Relaxed structures: GeTe

A uniaxial stress strained GeTe along [11-20]. Positive strain is tensile. The atoms and the rest of the lattice relaxed, so that the only stress is the imposed one.

GeTe (R3m), +0.5% uniaxial strain along [11-20], relaxed in PBEsol (VASP):
{"group": "Cm", "cell": {"a": 7.201, "b": 4.183, "c": 4.223, "beta": 124.44}, "sites": [["Ge", "2a", 0.0016, 0, 0.0035], ["Te", "2a", 0.4774, 0, 0.4335]]}

GeTe (R3m), +1% uniaxial strain along [11-20], relaxed in PBEsol (VASP):
{"group": "Cm", "cell": {"a": 7.193, "b": 4.204, "c": 4.21, "beta": 124.33}, "sites": [["Ge", "2a", 0.002, 0, 0.0034], ["Te", "2a", 0.477, 0, 0.4335]]}

GeTe (R3m), +1.5% uniaxial strain along [11-20], relaxed in PBEsol (VASP):
{"group": "Cm", "cell": {"a": 7.186, "b": 4.225, "c": 4.198, "beta": 124.23}, "sites": [["Ge", "2a", 0.0023, 0, 0.0033], ["Te", "2a", 0.4767, 0, 0.4337]]}

GeTe (R3m), +1.5% uniaxial strain along [11-20], other dimensions held, relaxed in PBEsol (VASP):
{"group": "Cm", "cell": {"a": 7.21, "b": 4.225, "c": 4.237, "beta": 124.56}, "sites": [["Ge", "2a", 0.0011, 0, 0.0051], ["Te", "2a", 0.4779, 0, 0.4319]]}
